Relaxed structures: La2O3

Biaxial strain was applied to La2O3 in the (0001) plane. Positive strain is tensile. The atoms and the rest of the lattice relaxed, so that the only stress is the imposed one.

La2O3 (P-3m1), +2% biaxial strain in the (0001) plane, relaxed in PBE (VASP):
{"group": "P-3m1", "cell": {"a": 4.016, "c": 6.033}, "sites": [["La", "2d", "1/3", "2/3", 0.2469], ["O", "1a", 0, 0, 0], ["O", "2d", "1/3", "2/3", 0.648]]}

La2O3 (P-3m1), +3% biaxial strain in the (0001) plane, relaxed in PBE (VASP):
{"group": "P-3m1", "cell": {"a": 4.056, "c": 5.957}, "sites": [["La", "2d", "1/3", "2/3", 0.2464], ["O", "1a", 0, 0, 0], ["O", "2d", "1/3", "2/3", 0.6495]]}

La2O3 (P-3m1), +3% biaxial strain in the (0001) plane, other dimensions held, relaxed in PBE (VASP):
{"group": "P-3m1", "cell": {"a": 4.056, "c": 6.182}, "sites": [["La", "2d", "1/3", "2/3", 0.2505], ["O", "1a", 0, 0, 0], ["O", "2d", "1/3", "2/3", 0.6454]]}
